Relaxed structures: MgPbSnS3

In MgPbSnS3, one Sn atom in 4 was replaced by Al or Ge. All runs used one cell of 24 atoms, in which the atoms and the lattice relaxed.

MgPbSnS3 (P3m1), relaxed in r2SCAN+rVV10 (our DFT code):
{"group": "P3m1", "cell": {"a": 3.976, "c": 9.954}, "sites": [["Mg", "1b", "1/3", "2/3", 0.3317], ["Pb", "1c", "2/3", "1/3", 0.6577], ["S", "1a", 0, 0, 0.4682], ["S", "1b", "1/3", "2/3", 0.8399], ["S", "1c", "2/3", "1/3", 0.1899], ["Sn", "1a", 0, 0, 0.0126]]}

MgPbSnS3 (P3m1), relaxed in PBE0-1/3+SOC (our DFT code):
{"group": "P3m1", "cell": {"a": 3.984, "c": 9.944}, "sites": [["Mg", "1c", "2/3", "1/3", 0.3325], ["Pb", "1a", 0, 0, 0.6577], ["S", "1a", 0, 0, 0.1894], ["S", "1b", "1/3", "2/3", 0.4683], ["S", "1c", "2/3", "1/3", 0.8391], ["Sn", "1b", "1/3", "2/3", 0.013]]}

MgPbSnS3 (P3m1), relaxed in LDA (CP2K):
{"group": "P3m1", "cell": {"a": 3.943, "c": 9.724}, "sites": [["Mg", "1c", "2/3", "1/3", 0.668], ["Pb", "1a", 0, 0, 0.3415], ["S", "1a", 0, 0, 0.8119], ["S", "1b", "1/3", "2/3", 0.528], ["S", "1c", "2/3", "1/3", 0.1612], ["Sn", "1b", "1/3", "2/3", 0.9894]]}

Al substituting for Sn in MgPbSnS3 (P3m1), 1 in 4, relaxed in r2SCAN (our DFT code):
24
Lattice="3.9828 -6.7775 0.0054 -7.9656 0 0 0 0.009 -10.135" pbc="T T T"
Al -3.986 -6.468 -10.055
S -6.281 -0.961 -8.866
S -1.691 -0.961 -8.866
S -3.986 -4.593 -8.596
S -0.003 -4.549 -8.464
Pb -0.003 -2.177 -6.898
Pb -2.001 -5.685 -6.761
Pb 1.996 -5.685 -6.761
Pb -3.986 -2.012 -6.371
S -5.862 -3.381 -4.77
S -2.109 -3.381 -4.77
S -0.003 -0.042 -4.693
S -0.003 -6.743 -4.35
Mg -0.003 -4.313 -3.701
Mg -3.986 -4.632 -3.323
Mg -6.081 -1.13 -3.286
Mg -1.89 -1.13 -3.286
S -0.003 -2.514 -2.013
S -3.986 -2.361 -1.861
S -2.353 -5.891 -1.594
S 2.347 -5.891 -1.594
Sn -0.003 -6.769 -0.203
Sn -1.973 -3.387 -0.204
Sn 1.967 -3.387 -0.204

Al substituting for Sn in MgPbSnS3 (P3m1), 1 in 4, relaxed in PBEsol (our DFT code):
24
Lattice="3.9452 -6.7408 -0.0263 -7.8904 0 0 0 -0.0382 -9.9104" pbc="T T T"
Al -3.948 -6.52 -9.904
S -6.194 -1.014 -8.641
S -1.702 -1.014 -8.641
S -3.948 -4.628 -8.423
S -0.003 -4.551 -8.333
Pb -1.974 -5.691 -6.585
Pb 1.969 -5.691 -6.585
Pb -0.003 -2.234 -6.645
Pb -3.948 -2.132 -6.378
S -5.836 -3.384 -4.694
S -2.06 -3.384 -4.694
S -0.003 -0.054 -4.626
S -0.003 -6.712 -4.428
Mg -0.003 -4.371 -3.478
Mg -3.948 -4.58 -3.273
Mg -5.974 -1.147 -3.224
Mg -1.922 -1.147 -3.224
S -0.003 -2.414 -1.933
S -3.948 -2.307 -1.881
S -2.293 -5.822 -1.645
S 2.287 -5.822 -1.645
Sn -0.003 -6.738 -0.195
Sn -1.951 -3.363 -0.175
Sn 1.945 -3.363 -0.175

Al substituting for Sn in MgPbSnS3 (P3m1), 1 in 4, relaxed in r2SCAN+rVV10 (our DFT code):
24
Lattice="3.9595 -6.7452 -0.0114 -7.919 0 0 0 -0.016 -10.0568" pbc="T T T"
Al -3.962 -6.465 -10.005
S -6.236 -0.984 -8.793
S -1.689 -0.984 -8.793
S -3.962 -4.593 -8.527
S -0.003 -4.541 -8.42
Pb -0.003 -2.2 -6.797
Pb -1.981 -5.69 -6.693
Pb 1.975 -5.69 -6.693
Pb -3.962 -2.063 -6.414
S -5.839 -3.375 -4.753
S -2.085 -3.375 -4.753
S -0.003 -0.05 -4.664
S -0.003 -6.71 -4.385
Mg -0.003 -4.324 -3.629
Mg -3.962 -4.6 -3.309
Mg -6.019 -1.138 -3.262
Mg -1.905 -1.138 -3.262
S -0.003 -2.481 -1.99
S -3.962 -2.333 -1.878
S -2.327 -5.849 -1.619
S 2.322 -5.849 -1.619
Sn -0.003 -6.734 -0.207
Sn -1.954 -3.366 -0.191
Sn 1.949 -3.366 -0.191

Al substituting for Sn in MgPbSnS3 (P3m1), 1 in 4, relaxed in HSE06 (our DFT code):
24
Lattice="3.9399 -6.8117 0.0476 -7.8799 0 0 0 0.0722 -10.1746" pbc="T T T"
Al -3.943 -6.418 -10.075
S -6.214 -0.885 -8.939
S -1.672 -0.885 -8.939
S -3.943 -4.559 -8.594
S -0.003 -4.507 -8.429
Pb -0.003 -2.109 -6.927
Pb -1.997 -5.654 -6.751
Pb 1.992 -5.654 -6.751
Pb -3.943 -2.007 -6.34
S -5.782 -3.429 -4.743
S -2.103 -3.429 -4.743
S -0.003 -0.052 -4.698
S -0.003 -6.776 -4.355
Mg -0.003 -4.337 -3.675
Mg -3.943 -4.667 -3.299
Mg -6.016 -1.12 -3.288
Mg -1.87 -1.12 -3.288
S -0.003 -2.517 -2.008
S -3.943 -2.334 -1.847
S -2.32 -5.899 -1.577
S 2.314 -5.899 -1.577
Sn -0.003 -6.787 -0.168
Sn -1.943 -3.375 -0.183
Sn 1.938 -3.375 -0.183

Al substituting for Sn in MgPbSnS3 (P3m1), 1 in 4, relaxed in LDA (CP2K):
24
Lattice="3.9169 -6.7027 -0.0241 -7.8337 0 0 0 -0.035 -9.7779" pbc="T T T"
Al -3.92 -6.509 -9.786
S -6.148 -1.012 -8.507
S -1.691 -1.012 -8.507
S -3.92 -4.614 -8.313
S -0.003 -4.519 -8.203
Pb -1.963 -5.644 -6.501
Pb 1.958 -5.644 -6.501
Pb -0.003 -2.224 -6.532
Pb -3.92 -2.13 -6.313
S -5.793 -3.364 -4.656
S -2.047 -3.364 -4.656
S -0.003 -0.049 -4.599
S -0.003 -6.687 -4.42
Mg -0.003 -4.381 -3.373
Mg -3.92 -4.543 -3.23
Mg -5.92 -1.135 -3.205
Mg -1.92 -1.135 -3.205
S -0.003 -2.364 -1.884
S -3.92 -2.289 -1.835
S -2.256 -5.778 -1.63
S 2.251 -5.778 -1.63
Sn -1.937 -3.338 -0.15
Sn 1.931 -3.338 -0.15
Sn -3.92 -0.003 -0.134

Ge substituting for Sn in MgPbSnS3 (P3m1), 1 in 4, relaxed in r2SCAN (our DFT code):
{"group": "P3m1", "cell": {"a": 7.959, "c": 10.028}, "sites": [["Ge", "1a", 0, 0, 0.967], ["Mg", "1c", "2/3", "1/3", 0.3263], ["Mg", "3d", 0.164, 0.3281, 0.3296], ["Pb", "1b", "1/3", "2/3", 0.6453], ["Pb", "3d", 0.3356, 0.1678, 0.6596], ["S", "1a", 0, 0, 0.4668], ["S", "1b", "1/3", "2/3", 0.1964], ["S", "1c", "2/3", "1/3", 0.8455], ["S", "3d", 0.0069, 0.5034, 0.4719], ["S", "3d", 0.1568, 0.3136, 0.8422], ["S", "3d", 0.3439, 0.1719, 0.1915], ["Sn", "3d", 0.5024, 0.0047, 0.0227]]}

Ge substituting for Sn in MgPbSnS3 (P3m1), 1 in 4, relaxed in PBEsol (our DFT code):
{"group": "P3m1", "cell": {"a": 7.895, "c": 9.819}, "sites": [["Ge", "1a", 0, 0, 0.9892], ["Mg", "1c", "2/3", "1/3", 0.3254], ["Mg", "3d", 0.1646, 0.3291, 0.3281], ["Pb", "1b", "1/3", "2/3", 0.6543], ["Pb", "3d", 0.3335, 0.1667, 0.6583], ["S", "1a", 0, 0, 0.4683], ["S", "1b", "1/3", "2/3", 0.1926], ["S", "1c", "2/3", "1/3", 0.8416], ["S", "3d", 0.0046, 0.5023, 0.4716], ["S", "3d", 0.1589, 0.3178, 0.8472], ["S", "3d", 0.3334, 0.1667, 0.1879], ["Sn", "3d", 0.5009, 0.0017, 0.0163]]}

Ge substituting for Sn in MgPbSnS3 (P3m1), 1 in 4, relaxed in r2SCAN+rVV10 (our DFT code):
{"group": "P3m1", "cell": {"a": 7.92, "c": 9.963}, "sites": [["Ge", "1a", 0, 0, 0.9729], ["Mg", "1c", "2/3", "1/3", 0.3261], ["Mg", "3d", 0.1639, 0.3279, 0.3285], ["Pb", "1b", "1/3", "2/3", 0.6482], ["Pb", "3d", 0.3353, 0.1676, 0.6589], ["S", "1a", 0, 0, 0.4676], ["S", "1b", "1/3", "2/3", 0.1956], ["S", "1c", "2/3", "1/3", 0.8444], ["S", "3d", 0.0061, 0.5031, 0.472], ["S", "3d", 0.1575, 0.3151, 0.8442], ["S", "3d", 0.3409, 0.1705, 0.1909], ["Sn", "3d", 0.5018, 0.0037, 0.0204]]}

Ge substituting for Sn in MgPbSnS3 (P3m1), 1 in 4, relaxed in PBE0-1/3+SOC (our DFT code):
{"group": "P3m1", "cell": {"a": 7.937, "c": 10.024}, "sites": [["Ge", "1a", 0, 0, 0.9639], ["Mg", "1c", "2/3", "1/3", 0.3268], ["Mg", "3d", 0.1645, 0.329, 0.3327], ["Pb", "1b", "1/3", "2/3", 0.637], ["Pb", "3d", 0.335, 0.1675, 0.663], ["S", "1a", 0, 0, 0.4659], ["S", "1b", "1/3", "2/3", 0.1965], ["S", "1c", "2/3", "1/3", 0.8473], ["S", "3d", 0.0092, 0.5046, 0.47], ["S", "3d", 0.1548, 0.3096, 0.8388], ["S", "3d", 0.3473, 0.1736, 0.1903], ["Sn", "3d", 0.5028, 0.0055, 0.0261]]}

Ge substituting for Sn in MgPbSnS3 (P3m1), 1 in 4, relaxed in HSE06 (our DFT code):
{"group": "P3m1", "cell": {"a": 7.962, "c": 9.992}, "sites": [["Ge", "1a", 0, 0, 0.969], ["Mg", "1c", "2/3", "1/3", 0.3255], ["Mg", "3d", 0.1643, 0.3287, 0.3301], ["Pb", "1b", "1/3", "2/3", 0.6443], ["Pb", "3d", 0.3349, 0.1674, 0.6597], ["S", "1a", 0, 0, 0.4666], ["S", "1b", "1/3", "2/3", 0.1958], ["S", "1c", "2/3", "1/3", 0.8444], ["S", "3d", 0.0075, 0.5038, 0.472], ["S", "3d", 0.1563, 0.3126, 0.8422], ["S", "3d", 0.3438, 0.1719, 0.1913], ["Sn", "3d", 0.5025, 0.005, 0.0228]]}

Ge substituting for Sn in MgPbSnS3 (P3m1), 1 in 4, relaxed in LDA (CP2K):
{"group": "P3m1", "cell": {"a": 7.849, "c": 9.668}, "sites": [["Ge", "1a", 0, 0, 0.9942], ["Mg", "1c", "2/3", "1/3", 0.3251], ["Mg", "3d", 0.1647, 0.3295, 0.3288], ["Pb", "1b", "1/3", "2/3", 0.6556], ["Pb", "3d", 0.3332, 0.1666, 0.6597], ["S", "1a", 0, 0, 0.4722], ["S", "1b", "1/3", "2/3", 0.1898], ["S", "1c", "2/3", "1/3", 0.8398], ["S", "3d", 0.0043, 0.5022, 0.4741], ["S", "3d", 0.1593, 0.3187, 0.8465], ["S", "3d", 0.3307, 0.1654, 0.1858], ["Sn", "3d", 0.5005, 0.001, 0.013]]}
